Monoclinic Nb2TiRe from first principles

Nb2TiRe was built from Nb2VRe (P2/m; itself made from NbW by substitution) by replacing V by Ti.

Method
Structure relaxed by PBEsol in a DFT program. Relaxed separately: the machine-learned potential MACE-MPA-0.

Computing times, on virtual CPUs of a shared Intel Xeon (Granite Rapids) server
Method | k-points | One run
PBEsol | 15×9×8 | 86 s on 1 CPU
r2SCAN | 15×9×8 | 1.6 min on 1 CPU
MACE-MPA-0 | n/a | under 1 s on 1 CPU
One run is the wall time to compute the 4-atom cell from scratch, at fixed geometry with those k-points, plus any analysis of its bands, orbitals and charges, which differs between methods.

The density of states is a broadened average over interpolated bands, and can be 20% or more from the value at the Fermi level itself. The Fermi velocity is from interpolated bands, which at times puts it 10 to 20% too low.

Structure
The crystal is monoclinic (P2/m). Its primitive cell in extended XYZ format, in Å:
4
Lattice="0 -0.5388 2.7497 4.5181 0 0 0 5.2197 -0.0508" pbc="T T T"
Ti 2.259 -0.269 1.375
Nb 0 3.485 2.061
Nb 0 1.196 0.638
Re 2.259 2.61 -0.025

Properties
Property | Method and value
Formation energy (eV/atom) | PBEsol gives −0.165, MACE-MPA-0 gives −0.161
Volume per atom (Å³) | PBEsol gives 16.18, MACE-MPA-0 gives 16.79
Bulk modulus (GPa) | MACE-MPA-0 gives 213
Density of states at E_F (states/eV per atom) | PBEsol gives 1.03
Highest phonon at Γ (cm⁻¹) | PBEsol gives 257, MACE-MPA-0 gives 249
Mean Fermi velocity (10⁵ m/s) | PBEsol gives 4.0

It has no band gap in PBEsol, and the states at the Fermi level are mainly Nb d and Ti d.

Stability
At 0 K, PBEsol finds no imaginary vibration at the zone centre.